Relaxed structures: Ca2IrSn8

In Ca2IrSn8, one Ca atom in 8 was replaced by Sr or Y. All runs used one cell of 44 atoms, in which the atoms and the lattice relaxed.

Ca2IrSn8 (P4/mmm), relaxed in r2SCAN:
{"group": "P4/mmm", "cell": {"a": 4.696, "c": 12.544}, "sites": [["Ca", "2g", 0, 0, 0.3069], ["Ir", "1a", 0, 0, 0], ["Sn", "2e", 0, 0.5, 0.5], ["Sn", "2h", 0.5, 0.5, 0.3059], ["Sn", "4i", 0, 0.5, 0.1211]]}

Ca2IrSn8 (P4/mmm), relaxed in PBEsol:
{"group": "P4/mmm", "cell": {"a": 4.66, "c": 12.406}, "sites": [["Ca", "2g", 0, 0, 0.3066], ["Ir", "1a", 0, 0, 0], ["Sn", "2e", 0, 0.5, 0.5], ["Sn", "2h", 0.5, 0.5, 0.3081], ["Sn", "4i", 0, 0.5, 0.1223]]}

Ca2IrSn8 (P4/mmm), relaxed in HSE06:
{"group": "P4/mmm", "cell": {"a": 4.693, "c": 12.52}, "sites": [["Ca", "2g", 0, 0, 0.3054], ["Ir", "1a", 0, 0, 0], ["Sn", "2e", 0, 0.5, 0.5], ["Sn", "2h", 0.5, 0.5, 0.3059], ["Sn", "4i", 0, 0.5, 0.1206]]}

Sr substituting for Ca in Ca2IrSn8 (P4/mmm), 1 in 8, relaxed in r2SCAN:
{"group": "I4mm", "cell": {"a": 9.407, "c": 25.138}, "sites": [["Ca", "2a", 0, 0, 0.3461], ["Ca", "2a", 0, 0, 0.6532], ["Ca", "2a", 0, 0, 0.8463], ["Ca", "4b", 0, 0.5, 0.1535], ["Ca", "4b", 0, 0.5, 0.3474], ["Ir", "2a", 0, 0, 0.5001], ["Ir", "2a", 0, 0, 0.9996], ["Ir", "4b", 0, 0.5, 0.4993], ["Sn", "8c", 0.247, 0.247, 0.6528], ["Sn", "8c", 0.2498, 0.2498, 0.3473], ["Sn", "8d", 0, 0.2494, 0.4393], ["Sn", "8d", 0, 0.2498, 0.9392], ["Sn", "8d", 0, 0.25, 0.5603], ["Sn", "8d", 0, 0.25, 0.75], ["Sn", "8d", 0, 0.2517, 0.0596], ["Sn", "8d", 0, 0.2535, 0.2515], ["Sr", "2a", 0, 0, 0.1537]]}

Sr substituting for Ca in Ca2IrSn8 (P4/mmm), 1 in 8, relaxed in PBEsol:
{"group": "I4mm", "cell": {"a": 9.335, "c": 24.86}, "sites": [["Ca", "2a", 0, 0, 0.3462], ["Ca", "2a", 0, 0, 0.6529], ["Ca", "2a", 0, 0, 0.8465], ["Ca", "4b", 0, 0.5, 0.1532], ["Ca", "4b", 0, 0.5, 0.3473], ["Ir", "2a", 0, 0, 0.5001], ["Ir", "2a", 0, 0, 0.9996], ["Ir", "4b", 0, 0.5, 0.4993], ["Sn", "8c", 0.2472, 0.2472, 0.6543], ["Sn", "8c", 0.2499, 0.2499, 0.3463], ["Sn", "8d", 0, 0.2494, 0.4387], ["Sn", "8d", 0, 0.2498, 0.9387], ["Sn", "8d", 0, 0.2499, 0.75], ["Sn", "8d", 0, 0.25, 0.5609], ["Sn", "8d", 0, 0.2514, 0.0603], ["Sn", "8d", 0, 0.2532, 0.2512], ["Sr", "2a", 0, 0, 0.1536]]}

Sr substituting for Ca in Ca2IrSn8 (P4/mmm), 1 in 8, relaxed in HSE06:
{"group": "I4mm", "cell": {"a": 9.403, "c": 25.077}, "sites": [["Ca", "2a", 0, 0, 0.3468], ["Ca", "2a", 0, 0, 0.6522], ["Ca", "2a", 0, 0, 0.8471], ["Ca", "4b", 0, 0.5, 0.1526], ["Ca", "4b", 0, 0.5, 0.3479], ["Ir", "2a", 0, 0, 0.5001], ["Ir", "2a", 0, 0, 0.9995], ["Ir", "4b", 0, 0.5, 0.4993], ["Sn", "8c", 0.2472, 0.2472, 0.6532], ["Sn", "8c", 0.2498, 0.2498, 0.3474], ["Sn", "8d", 0, 0.2494, 0.4396], ["Sn", "8d", 0, 0.2498, 0.75], ["Sn", "8d", 0, 0.2499, 0.9395], ["Sn", "8d", 0, 0.25, 0.56], ["Sn", "8d", 0, 0.2514, 0.0594], ["Sn", "8d", 0, 0.2531, 0.2513], ["Sr", "2a", 0, 0, 0.153]]}

Y substituting for Ca in Ca2IrSn8 (P4/mmm), 1 in 8, relaxed in r2SCAN:
{"group": "I4mm", "cell": {"a": 9.378, "c": 25.09}, "sites": [["Ca", "2a", 0, 0, 0.3464], ["Ca", "2a", 0, 0, 0.6538], ["Ca", "2a", 0, 0, 0.8449], ["Ca", "4b", 0, 0.5, 0.1537], ["Ca", "4b", 0, 0.5, 0.3459], ["Ir", "2a", 0, 0, 0.0013], ["Ir", "2a", 0, 0, 0.5002], ["Ir", "4b", 0, 0.5, 0.0003], ["Sn", "8c", 0.2498, 0.2498, 0.1535], ["Sn", "8c", 0.2499, 0.2499, 0.3472], ["Sn", "8d", 0, 0.2491, 0.2494], ["Sn", "8d", 0, 0.2493, 0.9395], ["Sn", "8d", 0, 0.2501, 0.4396], ["Sn", "8d", 0, 0.2502, 0.5607], ["Sn", "8d", 0, 0.2504, 0.0604], ["Sn", "8d", 0, 0.251, 0.7498], ["Y", "2a", 0, 0, 0.1525]]}

Y substituting for Ca in Ca2IrSn8 (P4/mmm), 1 in 8, relaxed in PBEsol:
{"group": "I4mm", "cell": {"a": 9.315, "c": 24.785}, "sites": [["Ca", "2a", 0, 0, 0.3466], ["Ca", "2a", 0, 0, 0.6539], ["Ca", "2a", 0, 0, 0.8453], ["Ca", "4b", 0, 0.5, 0.1537], ["Ca", "4b", 0, 0.5, 0.3463], ["Ir", "2a", 0, 0, 0.0015], ["Ir", "2a", 0, 0, 0.5001], ["Ir", "4b", 0, 0.5, 0.0004], ["Sn", "8c", 0.2498, 0.2498, 0.1544], ["Sn", "8c", 0.2499, 0.2499, 0.3456], ["Sn", "8d", 0, 0.2493, 0.2495], ["Sn", "8d", 0, 0.2493, 0.9389], ["Sn", "8d", 0, 0.25, 0.5613], ["Sn", "8d", 0, 0.2502, 0.439], ["Sn", "8d", 0, 0.2504, 0.0611], ["Sn", "8d", 0, 0.2511, 0.75], ["Y", "2a", 0, 0, 0.1525]]}

Y substituting for Ca in Ca2IrSn8 (P4/mmm), 1 in 8, relaxed in HSE06:
{"group": "I4mm", "cell": {"a": 9.373, "c": 25.037}, "sites": [["Ca", "2a", 0, 0, 0.3472], ["Ca", "2a", 0, 0, 0.6532], ["Ca", "2a", 0, 0, 0.8458], ["Ca", "4b", 0, 0.5, 0.1532], ["Ca", "4b", 0, 0.5, 0.3466], ["Ir", "2a", 0, 0, 0.0013], ["Ir", "2a", 0, 0, 0.5004], ["Ir", "4b", 0, 0.5, 0.0004], ["Sn", "8c", 0.2497, 0.2497, 0.1534], ["Sn", "8c", 0.2498, 0.2498, 0.3471], ["Sn", "8d", 0, 0.2488, 0.2493], ["Sn", "8d", 0, 0.2494, 0.9397], ["Sn", "8d", 0, 0.2501, 0.4399], ["Sn", "8d", 0, 0.2502, 0.5605], ["Sn", "8d", 0, 0.2505, 0.0601], ["Sn", "8d", 0, 0.2508, 0.75], ["Y", "2a", 0, 0, 0.1512]]}
